Relaxed structures: Pb2STe

In Pb2STe, every Pb atom was replaced by Ge, Eu or Hg. Each began in the structure of Pb2STe, and the atoms and the lattice relaxed within its symmetry.

Pb2STe (Pmc21), relaxed in PBEsol (our DFT code):
{"group": "Pmc2_1", "cell": {"a": 4.301, "b": 7.458, "c": 7.875}, "sites": [["Pb", "2a", 0, 0.0206, 0.5043], ["Pb", "2b", 0.5, 0.4431, 0.9566], ["S", "2b", 0.5, 0.1176, 0.8038], ["Te", "2a", 0, 0.3418, 0.2353]]}

Ge2STe (Pmc21), relaxed in PBEsol (our DFT code):
{"group": "Pmc2_1", "cell": {"a": 3.882, "b": 5.859, "c": 8.171}, "sites": [["Ge", "2a", 0, 0.0343, 0.4853], ["Ge", "2b", 0.5, 0.4948, 0.4785], ["S", "2b", 0.5, 0.1414, 0.8395], ["Te", "2a", 0, 0.3608, 0.1966]]}

Ge2STe (Pmc21), relaxed in r2SCAN (VASP) (doubtful: it relaxed to a cell whose proportions differ from the given one's by over 8%):
{"group": "Pmc2_1", "cell": {"a": 3.859, "b": 6.067, "c": 8.787}, "sites": [["Ge", "2a", 0, 0.0237, 0.4704], ["Ge", "2b", 0.5, 0.4882, 0.9967], ["S", "2b", 0.5, 0.1561, 0.8432], ["Te", "2a", 0, 0.3386, 0.1897]]}

Hg2STe (Pmc21), relaxed in LDA (CP2K):
{"group": "Pmc2_1", "cell": {"a": 4.345, "b": 7.491, "c": 7.143}, "sites": [["Hg", "2a", 0, 0.1834, 0.709], ["Hg", "2b", 0.5, 0.3537, 0.1634], ["S", "2b", 0.5, 0.3374, 0.8107], ["Te", "2a", 0, 0.1739, 0.3169]]}

Hg2STe (Pmc21), held on the lattice of Pb2STe, relaxed in PBEsol (our DFT code):
{"group": "Pmc2_1", "cell": {"a": 4.303, "b": 7.465, "c": 7.864}, "sites": [["Hg", "2a", 0, 0.0634, 0.3967], ["Hg", "2b", 0.5, 0.4021, 0.8737], ["S", "2b", 0.5, 0.0904, 0.9787], ["Te", "2a", 0, 0.399, 0.2509]]}

Hg2STe (Pmc21), held on the lattice of Pb2STe, relaxed in r2SCAN (VASP):
{"group": "Pmc2_1", "cell": {"a": 4.331, "b": 7.487, "c": 8.192}, "sites": [["Hg", "2a", 0, 0.0911, 0.3982], ["Hg", "2b", 0.5, 0.3754, 0.8694], ["S", "2b", 0.5, 0.0668, 0.9812], ["Te", "2a", 0, 0.4237, 0.2512]]}
